Computed properties of MgZn6Te7 (R3m)

This crystal was modelled from MgZn6O7 (R3m; itself made from ZnO by substitution) by replacing O by Te.

Method
Structure relaxed by r2SCAN in a DFT program. Also run on that structure: the hybrid HSE06.

Computing times, on virtual CPUs of a shared AMD EPYC server
Method | k-points | One run
r2SCAN | 6×6×6 | 3.6 min on 2 CPUs
r2SCAN+D3(BJ) | 6×6×6 | 2.2 min on 2 CPUs
HSE06 | 3×3×3 | 1.8 min on 2 CPUs
r2SCANh | 3×3×3 | 1.9 min on 4 CPUs
One run is the wall time to compute the 14-atom cell from scratch, at fixed geometry with those k-points, plus any analysis of its bands, orbitals and charges, which differs between methods.

Spin-orbit coupling is left out of the properties listed below, though the crystal holds Te. For the thermal conductivity, force constants were fitted to randomly displaced supercells, with k-meshes of their own, for the phonons' Boltzmann equation with three-phonon, four-phonon and isotope scattering. The crystal is perfect, ordered and at its 0 K volume, and conduction and scattering by electrons are left out. With r2SCAN or PBEsol, half of about 90 measured crystals came within a fifth and nine in ten within a factor of 2, not counting the softest and most anharmonic, for which no value is given. Where no program gave Born charges under r2SCAN, PBEsol's were used, which in eleven tests changed a value by up to 4%. A random alloy can conduct several times less than an ordered one, and tens of times less if its masses differ widely. A learned potential lacks long-range dipole forces, and is typically 10 to 25% from DFT.

Structure
The crystal is trigonal (R3m). Its primitive cell in extended XYZ format, in Å:
14
Lattice="2.1768 3.7704 0 -2.1768 3.7704 0 0 -2.5136 24.9715" pbc="T T T"
Te 0 0 24.131
Te 0 2.514 20.617
Te 0 5.027 17.09
Te 0 0 13.216
Te 0 2.514 9.704
Te 0 5.027 6.189
Te 0 0 2.674
Mg 0 5.027 14.289
Zn 0 0 0.026
Zn 0 0 21.482
Zn 0 2.514 17.973
Zn 0 0 10.568
Zn 0 2.514 7.057
Zn 0 5.027 3.541

Properties
Method | Band gap (eV) | Formation energy (eV/atom) | Volume per atom (Å³) | Mean lattice thermal conductivity at 300 K (W/(m K))
r2SCAN | 1.81 | −0.626 | 29.28 | 13.3
HSE06 | 2.27 | n/a | n/a | n/a

In r2SCAN the gap is direct; the valence edge is mainly Te p; the conduction edge is mainly Zn s and Te s. PBEsol in a DFT program disagrees on the formation energy, giving −0.451 eV/atom.

Stability
At 0 K, r2SCAN finds no imaginary vibration at the zone centre, though PBEsol in a DFT program finds a vibration that is very soft or unstable.